Crystal record: CsFeTlF6 (Imma)

The starting structure is that of CsCuTlF6 (Imma), with Cu replaced by Fe.

VASP relaxed the atoms and the lattice in PBE+U, with PBE PAW potentials (F, Fe_pv, Cs_sv, Tl_d), a 520 eV cutoff, Gaussian smearing of 0.05 eV, U = 5.3 eV on Fe d and 4×4×4 k-points along the computed cell's own vectors. r2SCAN was run once at that geometry, with no U, from the same starting spins. The spins are collinear and spin–orbit coupling is left out, so no moment has an orbital part. An atom's moment is the part within a sphere round it, so the atoms' moments needn't add up to the cell's. In a test, such moments on V to Ni lay typically 0.2 to 0.4 μB from measured ordered moments. In a test, a search of spin orders like the one below ended with antiparallel spins for three in four known antiferromagnets, and with parallel ones for seven in eight ferromagnets.

Computing times, on virtual CPUs of a shared server
Method | k-points | Work | Runs | Total CPU time
PBE+U (VASP) | 4×4×4 | 1 cell of 18 atoms, relaxed | 7 | 17 h
r2SCAN (VASP) | 4×4×4 | 1 cell of 18 atoms, fixed geometry | 1 | 3.6 h
A total includes any relaxation, mostly from another method's geometry, and further runs for band edges, spin states, other properties or references, whose cells and meshes can differ.

The PBE+U formation energy is against the pure elements, each relaxed by the same method but with no U on Fe. It includes the fitted corrections of Wang et al. (2021) that the Materials Project uses: −0.462 eV for each F and −2.256 eV for each Fe. In a test on known compounds, such values lay typically 0.05 eV per atom from measured enthalpies, and over 0.18 in one case of ten. It doesn't show whether the crystal is stable against other compounds.

The crystal is orthorhombic (Imma). Its 18-atom cell in fractional coordinates:
a, b, c = 7.896, 7.896, 7.896 Å; α, β, γ = 122.05°, 117.92°, 90.06°
F 0.339 0.089 0.25
F 0.9459 0.6959 0.25
F 0.3176 0.6648 0.2233
F 0.9416 0.0943 0.2767
F 0.3176 0.0943 0.6528
F 0.9416 0.6648 0.8472
F 0.661 0.911 0.75
F 0.0541 0.3041 0.75
F 0.6824 0.3352 0.7767
F 0.0584 0.9057 0.7233
F 0.6824 0.9057 0.3472
F 0.0584 0.3352 0.1528
Fe 0 0 0.5
Fe 0 0.5 0
Cs 0.345 0.595 0.75
Cs 0.655 0.405 0.25
Tl 0 0 0
Tl 0.5 0 0.5

Spin moments in μB, in the same order of atoms:
PBE+U: 0.00 0.00 −0.01 0.01 0.01 −0.01 0.00 0.00 −0.01 0.01 0.01 −0.01 3.78 −3.78 0.00 0.00 0.00 0.00
r2SCAN: 0.00 0.00 −0.04 0.04 0.04 −0.04 0.00 0.00 −0.04 0.04 0.04 −0.04 3.88 −3.88 0.00 0.00 0.00 0.00

Property | Method and value
Net spin moment of the 18-atom cell | PBE+U gives 0.00 μB, r2SCAN gives 0.00 μB
Formation energy | PBE+U gives −2.543 eV/atom
Volume | PBE+U gives 19.31 Å³ per atom

In PBE+U the state given has antiparallel spins that cancel, and a gap at the computed k-points. Its spins started with sizes of 5 μB on Fe. The crystal was first relaxed from a start with parallel spins, and one other pattern of signs was then tried at that geometry. That lay 12 meV per atom of Fe below the first state, so it was relaxed in its turn and is the one given. The first had parallel spins, with a net moment of 8.00 μB for this cell. An order that wasn't tried may lie lower. The relaxation kept the symmetry of the atoms and their starting spins. Any distortions of under 0.02 Å were then averaged out.